Relaxed structures: HfSeTe

Biaxial strain was applied to a sheet of HfSeTe in its plane. Positive strain is tensile. Only the atoms relaxed in the strained cells.

A sheet of HfSeTe, -1% biaxial strain in its plane, relaxed in PBEsol (VASP):
3
Lattice="3.7533 0 0 -1.8766 3.2504 0 0 0 16.3842" pbc="T T F"
Te 0 0 6.495
Hf 0 2.167 8.379
Se 1.877 1.083 9.879

A sheet of HfSeTe, +1% biaxial strain in its plane, relaxed in PBEsol (VASP):
3
Lattice="3.8291 0 0 -1.9146 3.3161 0 0 0 16.3842" pbc="T T F"
Te 0 0 6.535
Hf 0 2.211 8.379
Se 1.915 1.105 9.839

A sheet of HfSeTe, +2% biaxial strain in its plane, relaxed in PBEsol (VASP):
3
Lattice="3.867 0 0 -1.9335 3.3489 0 0 0 16.3842" pbc="T T F"
Te 0 0 6.552
Hf 0 2.233 8.381
Se 1.934 1.116 9.821
